Trigonal BaMgCu2 from first principles

This crystal was built from BaMgAu2 (R-3m) by replacing Au by Cu.

r2SCAN: meta-GGA DFT (our DFT code), gave the structure
HSE06: hybrid DFT (our DFT code), relaxed for itself

Computing times, on virtual CPUs of a shared Intel Xeon server
Method | k-points | One run
r2SCAN (our DFT code) | 10×10×10 | 82 s on 1 CPU
r2SCAN+SOC (our DFT code) | 10×10×10 | 3 min on 1 CPU
HSE12s (our DFT code) | 8×8×8 | 64 s on 6 CPUs
HSE06 (our DFT code) | 8×8×8 | 70 s on 6 CPUs
One run is the wall time to compute the 4-atom cell from scratch, at fixed geometry with those k-points, plus any analysis of its bands, orbitals and charges, which differs between methods.

The plasma energy is the unscreened one, from the bands' slopes on the Fermi surface, which was sampled on a fine grid of its own, and not on the k-mesh. It is not the plasmon's energy, which is shifted by transitions between bands. Among metals that have been measured, Drude fits to optical data mostly come within 10% of such values for simple and noble metals. They are up to about 40% lower for transition metals and their compounds, and lower still for strongly correlated ones. The mean over directions is a root mean square, and can be far from the value in any one direction: here the values in the basal plane and along c differ by a factor of up to 1.6. The resistivity is only the part that phonons cause in a perfect, ordered crystal, by the Boltzmann equation with harmonic phonons and no thermal expansion. In tests, half of 74 compounds measured 1.1 to 2 times r2SCAN's value, or 1.2 to 2.1 times PBEsol's, in part from their defects. A quarter measured more, carbides often several times as much, and a few about a third less than was computed. The mean over directions is the inverse of the mean conductivity, and is near a polycrystal's value. HSE06 tends to make a metal's bands too wide and its moments too large, so a GGA is often nearer to measurement.

The crystal is trigonal (R-3m). Its primitive cell in POSCAR format:
BaMgCu2
1.0
-4.5403 0 0
2.2702 -3.932 0
2.2702 1.3107 5.5666
Mg Ba Cu
1 1 2
Direct
0 0.5 0.5
0 0 0
0.374 0.187 0.5609
0.626 0.813 0.4391

Method | Formation energy (eV/atom) | Volume per atom (Å³) | Resistivity from phonons at 300 K (mean over directions), in μΩ cm | Drude plasma energy (mean over directions), in eV
r2SCAN | −0.034 | 24.84 | 22.4 | 4.88
HSE06 | −0.078 | 25.71 | n/a | n/a

It has no band gap in r2SCAN. It has none in HSE12s or HSE06 either. Local-orbital LDA in the program SIESTA disagrees on the volume per atom, giving 22.74 Å³. LDA in the program VASP disagrees on the volume per atom, giving 22.85 Å³.

At 0 K, r2SCAN finds no imaginary vibration in a supercell of 256 atoms.